Computed properties of Na2CdPbO4 (I-42m)

Na2CdPbO4 was derived from Li2CdPbO4 (I-42m) by replacing Li by Na.

r2SCAN: meta-GGA DFT (our DFT code), gave the structure
HSE06: hybrid DFT (our DFT code), at the r2SCAN geometry
PBEsol: plane-wave DFT (our DFT code), relaxed for itself
SevenNet-0: machine-learned potential, relaxed for itself

Computing times, on virtual CPUs of a shared AMD EPYC server
Method | k-points | One run
r2SCAN (our DFT code) | 10×10×10 | 2 min on 1 CPU
r2SCAN (VASP) | 10×10×10 | not given
PBEsol (our DFT code) | 10×10×10 | 67 s on 1 CPU
r2SCAN+rVV10 (VASP) | 10×10×10 | not given
TASK (VASP) | 10×10×10 | not given
HSE06 (our DFT code) | 6×6×6 | 48 s on 4 CPUs
SevenNet-0 | n/a | under 1 s on 1 CPU
One run is the wall time to compute the 8-atom cell from scratch, at fixed geometry with those k-points, plus any analysis of its bands, orbitals and charges, which differs between methods.

The cell's proportions changed by 44% as it relaxed. Spin-orbit coupling is left out of the properties listed below, though the crystal holds Pb.

The crystal is tetragonal (I-42m). Its primitive cell in extended XYZ format, in Å:
8
Lattice="-2.492 2.492 5.3189 2.492 -2.492 5.3189 2.492 2.492 -5.3189" pbc="T T T"
Na 2.492 0 2.659
Na 0 2.492 2.659
O -1.298 1.298 6.533
O 1.298 1.298 4.105
O 1.298 -1.298 6.533
O 1.194 1.194 -1.214
Cd 0 0 5.319
Pb 0 0 0

Na has 4 O at 2.28 Å; Cd has 4 O at 2.20 Å; Pb has 4 O at 2.08 Å.

Property | r2SCAN | HSE06 | PBEsol | SevenNet-0
Band gap (eV) | 1.25 | 2.25 | 0.85 | n/a
Formation energy (eV/atom) | −1.287 | n/a | −1.164 | −1.199
Volume per atom (Å³) | 16.52 | n/a | 16.51 | 17.35
Bulk modulus (GPa) | n/a | n/a | 62 | 51
Harmonic-mean electron mass (m_e) | 0.306 | n/a | 0.260 | n/a
Shear modulus (GPa) | n/a | n/a | 12 | 13
Highest TO phonon at Γ (cm⁻¹) | n/a | n/a | 548 | 523

In r2SCAN the gap is direct; the valence edge is mainly O p. TASK in the program VASP disagrees on the harmonic-mean electron mass, giving 0.481 m_e.

At 0 K, PBEsol finds no imaginary vibration at the zone centre.